Relaxed structures: TiSiO4

Biaxial strain was applied to TiSiO4 in the (010) plane. Positive strain is tensile. Indices refer to the conventional cell of the ordered crystal (Cmmm). The atoms and the rest of the lattice relaxed, so that the only stress is the imposed one.

TiSiO4 (Cmmm), -1.6% biaxial strain in the (010) plane, relaxed in PBE (VASP):
{"group": "Cmmm", "cell": {"a": 6.195, "b": 6.38, "c": 2.76}, "sites": [["O", "4g", 0.2111, 0.5, 0], ["O", "4j", 0, 0.183, 0.5], ["Si", "2a", 0, 0, 0], ["Ti", "2c", 0, 0.5, 0.5]]}

TiSiO4 (Cmmm), -0.8% biaxial strain in the (010) plane, relaxed in PBE (VASP):
{"group": "Cmmm", "cell": {"a": 6.245, "b": 6.37, "c": 2.783}, "sites": [["O", "4g", 0.2104, 0.5, 0], ["O", "4j", 0, 0.1827, 0.5], ["Si", "2a", 0, 0, 0], ["Ti", "2c", 0, 0.5, 0.5]]}

TiSiO4 (Cmmm), +0.8% biaxial strain in the (010) plane, relaxed in PBE (VASP):
{"group": "Cmmm", "cell": {"a": 6.346, "b": 6.351, "c": 2.828}, "sites": [["O", "4g", 0.2091, 0.5, 0], ["O", "4j", 0, 0.1822, 0.5], ["Si", "2a", 0, 0, 0], ["Ti", "2c", 0, 0.5, 0.5]]}

TiSiO4 (Cmmm), +1.6% biaxial strain in the (010) plane, relaxed in PBE (VASP):
{"group": "Cmmm", "cell": {"a": 6.343, "b": 6.396, "c": 2.85}, "sites": [["O", "4h", 0.1819, 0, 0.5], ["O", "4i", 0, 0.2916, 0], ["Si", "2a", 0, 0, 0], ["Ti", "2c", 0, 0.5, 0.5]]}

TiSiO4 (Cmmm), +1.6% biaxial strain in the (010) plane, other dimensions held, relaxed in PBE (VASP):
{"group": "Cmmm", "cell": {"a": 6.36, "b": 6.396, "c": 2.85}, "sites": [["O", "4h", 0.1817, 0, 0.5], ["O", "4i", 0, 0.2917, 0], ["Si", "2a", 0, 0, 0], ["Ti", "2c", 0, 0.5, 0.5]]}
